Relaxed structures: PbZnTe2

In PbZnTe2, every Te atom was replaced by S or Se. Each began in the structure of PbZnTe2, and the atoms and the lattice relaxed within its symmetry.

PbZnTe2 (P3m1), unstable to distortion according to a learned potential, relaxed in PBEsol (VASP):
{"group": "P3m1", "cell": {"a": 4.238, "c": 21.317}, "sites": [["Pb", "1a", 0, 0, 0.59], ["Pb", "1c", "2/3", "1/3", 0.4013], ["Pb", "1c", "2/3", "1/3", 0.9244], ["Te", "1a", 0, 0, 0.3069], ["Te", "1a", 0, 0, 0.8283], ["Te", "1b", "1/3", "2/3", 0.0198], ["Te", "1b", "1/3", "2/3", 0.4969], ["Te", "1c", "2/3", "1/3", 0.1633], ["Te", "1c", "2/3", "1/3", 0.6876], ["Zn", "1a", 0, 0, 0.0888], ["Zn", "1b", "1/3", "2/3", 0.236], ["Zn", "1b", "1/3", "2/3", 0.7567]]}

PbZnS2 (P3m1), unstable to distortion according to a learned potential, relaxed in PBEsol (VASP):
{"group": "P3m1", "cell": {"a": 3.82, "c": 19.326}, "sites": [["Pb", "1a", 0, 0, 0.5913], ["Pb", "1c", "2/3", "1/3", 0.3989], ["Pb", "1c", "2/3", "1/3", 0.9247], ["S", "1a", 0, 0, 0.3019], ["S", "1a", 0, 0, 0.8273], ["S", "1b", "1/3", "2/3", 0.0243], ["S", "1b", "1/3", "2/3", 0.4965], ["S", "1c", "2/3", "1/3", 0.1634], ["S", "1c", "2/3", "1/3", 0.6918], ["Zn", "1a", 0, 0, 0.089], ["Zn", "1b", "1/3", "2/3", 0.2333], ["Zn", "1b", "1/3", "2/3", 0.7575]]}

PbZnSe2 (P3m1), unstable to distortion according to a learned potential, relaxed in PBEsol (VASP):
{"group": "P3m1", "cell": {"a": 3.986, "c": 20.047}, "sites": [["Pb", "1a", 0, 0, 0.591], ["Pb", "1c", "2/3", "1/3", 0.4004], ["Pb", "1c", "2/3", "1/3", 0.9247], ["Se", "1a", 0, 0, 0.3036], ["Se", "1a", 0, 0, 0.827], ["Se", "1b", "1/3", "2/3", 0.0221], ["Se", "1b", "1/3", "2/3", 0.4963], ["Se", "1c", "2/3", "1/3", 0.1631], ["Se", "1c", "2/3", "1/3", 0.6897], ["Zn", "1a", 0, 0, 0.0891], ["Zn", "1b", "1/3", "2/3", 0.2354], ["Zn", "1b", "1/3", "2/3", 0.7576]]}
